Relaxed structures: BaWO4

In BaWO4, one Ba atom in 4 was replaced by Gd, Lu or Bi. All runs used one cell of 24 atoms, in which the atoms and the lattice relaxed.

BaWO4 (I41/a), relaxed in PBEsol:
{"group": "I4_1/a", "origin": 2, "cell": {"a": 5.606, "c": 12.553}, "sites": [["Ba", "4a", 0, 0.25, 0.125], ["O", "16f", 0.1284, 0.4812, 0.7045], ["W", "4b", 0, 0.25, 0.625]]}

Gd substituting for Ba in BaWO4 (I41/a), 1 in 4, spin-polarized, relaxed in PBEsol:
24
Lattice="-3.8928 6.0413 0.0208 3.8928 6.0413 -0.0208 -0.0612 0 -7.7983" pbc="T T T"
O 1.205 5.473 -7.419
O 0.438 8.521 -7.167
W -1.027 7.539 -6.818
Ba 2.866 7.53 -6.839
O 1.401 2.48 -6.491
O -3.259 5.473 -6.218
O -0.633 6.769 -5.189
O -1.547 3.484 -5.076
Ba 0.911 4.535 -4.912
W -2.949 4.537 -4.729
O 2.618 6.499 -4.355
O -0.49 9.596 -4.291
O -2.452 5.612 -3.37
O 0.542 2.386 -3.259
W 2.897 7.538 -2.94
Gd -0.996 7.558 -2.919
O 1.359 8.428 -2.6
O 0.46 5.612 -2.468
O 3.175 6.499 -1.525
O -1.503 9.596 -1.547
W 0.957 4.537 -1.11
Ba -2.904 4.535 -0.927
O -0.445 3.484 -0.762
O -1.36 6.769 -0.649

Gd substituting for Ba in BaWO4 (I41/a), 1 in 4, spin-polarized, relaxed in r2SCAN:
24
Lattice="-3.923 6.0938 0.027 3.923 6.0938 -0.027 -0.0496 0 -7.8339" pbc="T T T"
O 1.288 5.473 -7.497
O 0.477 8.536 -7.243
Ba 2.899 7.593 -6.875
W -1.024 7.605 -6.848
O 1.398 2.442 -6.48
O -3.336 5.473 -6.199
O -0.594 6.906 -5.163
O -1.577 3.525 -5.088
Ba 0.917 4.581 -4.97
W 0.95 10.661 -4.745
O 2.636 6.561 -4.356
O -0.479 9.7 -4.259
O -2.46 5.661 -3.385
O 0.533 2.401 -3.277
W 2.924 7.604 -2.958
Gd -0.999 7.623 -2.931
O 1.391 8.495 -2.612
O 0.461 5.661 -2.477
O 3.211 6.561 -1.56
O -1.52 9.7 -1.603
W 0.974 4.567 -1.144
Ba -2.915 4.581 -0.892
O -0.422 3.525 -0.774
O -1.405 6.906 -0.699

Lu substituting for Ba in BaWO4 (I41/a), 1 in 4, spin-polarized, relaxed in PBEsol:
24
Lattice="-3.8605 5.9475 0.0392 3.8605 5.9475 -0.0392 -0.0238 0 -7.7292" pbc="T T T"
O 1.156 5.383 -7.371
O 0.475 8.432 -7.036
W -0.986 7.429 -6.753
Ba 2.875 7.399 -6.792
O 1.414 2.484 -6.51
O -3.128 5.383 -6.136
O -0.635 6.705 -5.086
O -1.484 3.357 -4.9
Ba 0.939 4.474 -4.859
W -2.887 4.445 -4.633
O 2.643 6.411 -4.325
O -0.485 9.44 -4.22
O -2.362 5.536 -3.304
O 0.667 2.299 -3.24
W -0.974 1.546 -2.889
Lu -0.974 7.456 -2.889
O 1.245 8.246 -2.576
O 0.414 5.536 -2.473
O -1.463 9.44 -1.557
O 3.13 6.411 -1.53
W 0.939 4.445 -1.144
O -0.464 3.357 -0.878
Ba -2.887 4.474 -0.919
O -1.313 6.705 -0.692

Lu substituting for Ba in BaWO4 (I41/a), 1 in 4, spin-polarized, relaxed in r2SCAN:
24
Lattice="-3.901 6.0183 0.0404 3.901 6.0183 -0.0404 -0.0222 0 -7.7851" pbc="T T T"
O 1.281 5.396 -7.475
O 0.51 8.454 -7.146
W -0.995 7.515 -6.802
Ba 2.906 7.488 -6.842
O 1.401 2.436 -6.498
O -3.271 5.396 -6.129
O -0.608 6.855 -5.083
O -1.536 3.436 -4.975
Ba 0.928 4.531 -4.947
W 0.968 10.514 -4.679
O 2.649 6.478 -4.332
O -0.473 9.57 -4.194
O 0.593 2.353 -3.261
O -2.405 5.612 -3.33
W -0.984 1.524 -2.909
Lu -0.984 7.53 -2.909
O 1.34 8.371 -2.598
O 0.438 5.612 -2.488
O 3.186 6.478 -1.568
O -1.494 9.57 -1.625
W 0.966 4.496 -1.18
Ba -2.895 4.531 -0.872
O -0.431 3.436 -0.844
O -1.359 6.855 -0.736

Bi substituting for Ba in BaWO4 (I41/a), 1 in 4, spin-polarized, relaxed in PBEsol:
24
Lattice="-4.0601 6.1468 0.0702 4.0601 6.1468 -0.0702 0.0341 0 -7.7529" pbc="T T T"
O 1.535 5.503 -7.428
O 0.47 8.737 -7.091
Ba 3.075 7.656 -6.836
W -0.985 7.753 -6.766
O 1.62 2.59 -6.512
O -3.505 5.503 -6.105
O -0.638 6.758 -5.317
O -1.567 3.607 -5.199
Ba 1.009 4.65 -4.888
W 1.01 10.622 -4.792
O 2.64 6.736 -4.373
O -0.447 9.618 -4.306
O -2.621 5.543 -3.377
O 0.41 2.628 -3.28
W -1.002 1.608 -2.89
Bi -1.002 7.849 -2.89
O 1.646 8.775 -2.57
O 0.617 5.543 -2.402
O 3.476 6.736 -1.547
O -1.557 9.618 -1.474
W 1.046 4.475 -1.058
Ba -3.013 4.65 -0.892
O -0.438 3.607 -0.58
O -1.367 6.758 -0.463

Bi substituting for Ba in BaWO4 (I41/a), 1 in 4, spin-polarized, relaxed in r2SCAN:
24
Lattice="-4.0979 6.2313 0.0434 4.0979 6.2313 -0.0434 -0.0177 0 -7.8193" pbc="T T T"
O 1.539 5.566 -7.491
O 0.407 8.845 -7.168
Ba 3.058 7.766 -6.874
W -1.04 7.858 -6.831
O 1.611 2.613 -6.537
O -3.618 5.566 -6.171
O -0.678 6.859 -5.395
O -1.664 3.682 -5.291
Ba 0.958 4.722 -4.928
W 0.961 10.775 -4.842
O 2.601 6.839 -4.371
O -0.469 9.743 -4.333
O -2.699 5.589 -3.452
O 0.339 2.652 -3.363
W -1.031 1.613 -2.921
Bi -1.031 8.002 -2.921
O 1.697 8.884 -2.523
O 0.636 5.589 -2.391
O 3.533 6.839 -1.558
O -1.594 9.743 -1.51
W 1.075 4.544 -1.044
Ba -3.02 4.722 -0.915
O -0.399 3.682 -0.552
O -1.384 6.859 -0.448
